Relaxed structures: Cu2NiSiO5

In Cu2NiSiO5, a fraction x of the Si atoms was replaced by Ge. Every composition used one cell of 18 atoms with 2 of these sites, and the atoms and the lattice relaxed.

Cu2NiSiO5 (C2/m), spin-polarized, relaxed in PBEsol (doubtful):
{"group": "C2/m", "cell": {"a": 9.33, "b": 6.157, "c": 7.9, "beta": 117.95}, "sites": [["Cu", "4e", 0.25, 0.25, 0], ["Cu", "4i", 0.1088, 0, 0.1994], ["Ni", "4h", 0, 0.2607, 0.5], ["O", "4i", 0.0675, 0.5, 0.3765], ["O", "4i", 0.1011, 0, 0.4317], ["O", "4i", 0.126, 0, 0.9694], ["O", "8j", 0.2363, 0.2224, 0.7409], ["Si", "4i", 0.2318, 0.5, 0.3547]]}

Cu4Ni2SiGeO10 (Cm), spin-polarized, relaxed in PBEsol (doubtful):
{"group": "Cm", "cell": {"a": 9.44, "b": 6.186, "c": 7.934, "beta": 118.06}, "sites": [["Cu", "2a", 0.107, 0, 0.1966], ["Cu", "2a", 0.393, 0.5, 0.8023], ["Cu", "4b", 0.2485, 0.2526, 0.002], ["Ge", "2a", 0.2739, 0, 0.65], ["Ni", "4b", 0.0005, 0.2604, 0.4965], ["O", "2a", 0.0691, 0.5, 0.3743], ["O", "2a", 0.0927, 0, 0.423], ["O", "2a", 0.1262, 0, 0.9692], ["O", "2a", 0.3743, 0.5, 0.0318], ["O", "2a", 0.3989, 0.5, 0.5687], ["O", "2a", 0.4477, 0, 0.6262], ["O", "4b", 0.229, 0.2384, 0.742], ["O", "4b", 0.264, 0.2778, 0.2605], ["Si", "2a", 0.2331, 0.5, 0.3559]]}

Cu2NiGeO5 (C2/m), spin-polarized, relaxed in PBEsol (doubtful):
{"group": "C2/m", "cell": {"a": 9.54, "b": 6.219, "c": 7.966, "beta": 118.16}, "sites": [["Cu", "4e", 0.25, 0.25, 0], ["Cu", "4i", 0.1053, 0, 0.1949], ["Ge", "4i", 0.2275, 0.5, 0.3515], ["Ni", "4h", 0, 0.2603, 0.5], ["O", "4i", 0.053, 0.5, 0.3704], ["O", "4i", 0.0924, 0, 0.4225], ["O", "4i", 0.126, 0, 0.9681], ["O", "8j", 0.2294, 0.2384, 0.7405]]}
